Relaxed structures: SiO2

Hydrostatic pressure was applied to SiO2. The atoms and the lattice relaxed at each pressure.

SiO2 (Ama2), relaxed in HSE06 (VASP):
{"group": "Ama2", "cell": {"a": 8.37, "b": 8.864, "c": 5.053}, "sites": [["O", "4a", 0, 0, 0.0822], ["O", "4b", 0.25, 0.1599, 0.9302], ["O", "8c", 0.0344, 0.2791, 0.2427], ["Si", "8c", 0.0626, 0.1652, 0.9994]]}

SiO2 (Ama2), relaxed in PBEsol (GPAW):
{"group": "Ama2", "cell": {"a": 8.336, "b": 8.837, "c": 4.995}, "sites": [["O", "4a", 0, 0, 0.1057], ["O", "4b", 0.25, 0.1562, 0.9075], ["O", "8c", 0.0456, 0.2864, 0.2423], ["Si", "8c", 0.0627, 0.1644, 0.9995]]}

SiO2 (Ama2), at 4 GPa, relaxed in HSE06 (VASP):
{"group": "Ama2", "cell": {"a": 8.091, "b": 8.56, "c": 4.757}, "sites": [["O", "4a", 0, 0, 0.1314], ["O", "4b", 0.25, 0.1493, 0.8885], ["O", "8c", 0.0545, 0.2946, 0.2388], ["Si", "8c", 0.0632, 0.1626, 0.9995]]}

SiO2 (Ama2), at 4 GPa, relaxed in PBEsol (GPAW):
{"group": "Ama2", "cell": {"a": 8.064, "b": 8.514, "c": 4.685}, "sites": [["O", "4a", 0, 0, 0.1518], ["O", "4b", 0.25, 0.1451, 0.8705], ["O", "8c", 0.0628, 0.3007, 0.2376], ["Si", "8c", 0.0635, 0.1617, 0.9996]]}

SiO2 (Ama2), at 4 GPa, relaxed in r2SCAN (VASP):
{"group": "Ama2", "cell": {"a": 8.048, "b": 8.505, "c": 4.695}, "sites": [["O", "4a", 0, 0, 0.1417], ["O", "4b", 0.25, 0.1468, 0.88], ["O", "8c", 0.0584, 0.2976, 0.2379], ["Si", "8c", 0.0634, 0.162, 0.9996]]}

SiO2 (Ama2), at 8 GPa, relaxed in HSE06 (VASP):
{"group": "Ama2", "cell": {"a": 7.917, "b": 8.369, "c": 4.544}, "sites": [["O", "4a", 0, 0, 0.1594], ["O", "4b", 0.25, 0.1416, 0.8652], ["O", "8c", 0.065, 0.3023, 0.2364], ["Si", "8c", 0.0639, 0.1606, 0.9996]]}

SiO2 (Ama2), at 8 GPa, relaxed in PBEsol (GPAW):
{"group": "Ama2", "cell": {"a": 7.904, "b": 8.335, "c": 4.475}, "sites": [["O", "4a", 0, 0, 0.1772], ["O", "4b", 0.25, 0.1377, 0.8491], ["O", "8c", 0.072, 0.3073, 0.2355], ["Si", "8c", 0.0644, 0.1596, 0.9997]]}

SiO2 (Ama2), at 8 GPa, relaxed in r2SCAN (VASP):
{"group": "Ama2", "cell": {"a": 7.888, "b": 8.338, "c": 4.493}, "sites": [["O", "4a", 0, 0, 0.1667], ["O", "4b", 0.25, 0.1396, 0.8585], ["O", "8c", 0.0678, 0.3041, 0.2361], ["Si", "8c", 0.0641, 0.16, 0.9996]]}

SiO2 (Ama2), at 12 GPa, relaxed in HSE06 (VASP):
{"group": "Ama2", "cell": {"a": 7.797, "b": 8.252, "c": 4.383}, "sites": [["O", "4a", 0, 0, 0.1779], ["O", "4b", 0.25, 0.136, 0.8488], ["O", "8c", 0.0718, 0.3065, 0.2353], ["Si", "8c", 0.0646, 0.1588, 0.9997]]}

SiO2 (Ama2), at 12 GPa, relaxed in PBEsol (GPAW):
{"group": "Ama2", "cell": {"a": 7.794, "b": 8.236, "c": 4.314}, "sites": [["O", "4a", 0, 0, 0.1941], ["O", "4b", 0.25, 0.1324, 0.8333], ["O", "8c", 0.0782, 0.3105, 0.2349], ["Si", "8c", 0.0652, 0.1578, 0.9997]]}

SiO2 (Ama2), at 12 GPa, relaxed in r2SCAN (VASP):
{"group": "Ama2", "cell": {"a": 7.776, "b": 8.24, "c": 4.337}, "sites": [["O", "4a", 0, 0, 0.1835], ["O", "4b", 0.25, 0.1344, 0.843], ["O", "8c", 0.0741, 0.3074, 0.2354], ["Si", "8c", 0.0649, 0.1583, 0.9997]]}

SiO2 (Ama2), at 16 GPa, relaxed in HSE06 (VASP):
{"group": "Ama2", "cell": {"a": 7.707, "b": 8.18, "c": 4.249}, "sites": [["O", "4a", 0, 0, 0.1915], ["O", "4b", 0.25, 0.1316, 0.8357], ["O", "8c", 0.077, 0.3088, 0.2351], ["Si", "8c", 0.0653, 0.1573, 0.9997]]}

SiO2 (Ama2), at 16 GPa, relaxed in PBEsol (GPAW):
{"group": "Ama2", "cell": {"a": 7.713, "b": 8.188, "c": 4.173}, "sites": [["O", "4a", 0, 0, 0.2069], ["O", "4b", 0.25, 0.1278, 0.8201], ["O", "8c", 0.083, 0.3118, 0.2351], ["Si", "8c", 0.0661, 0.156, 0.9997]]}

SiO2 (Ama2), at 16 GPa, relaxed in r2SCAN (VASP):
{"group": "Ama2", "cell": {"a": 7.692, "b": 8.184, "c": 4.205}, "sites": [["O", "4a", 0, 0, 0.1962], ["O", "4b", 0.25, 0.13, 0.8304], ["O", "8c", 0.0789, 0.3092, 0.2353], ["Si", "8c", 0.0656, 0.1566, 0.9997]]}
